Relaxed structures: Hf2NbN3

In Hf2NbN3, every Hf atom was replaced by V or Zr. Each began in the structure of Hf2NbN3, and the atoms and the lattice relaxed within its symmetry.

V2NbN3 (P-3m1), held on the lattice of Hf2NbN3, relaxed in PBEsol (Quantum ESPRESSO):
{"group": "P-3m1", "cell": {"a": 3.158, "c": 7.699}, "sites": [["N", "1a", 0, 0, 0], ["N", "2d", "1/3", "2/3", 0.3227], ["Nb", "1b", 0, 0, 0.5], ["V", "2d", "1/3", "2/3", 0.8575]]}
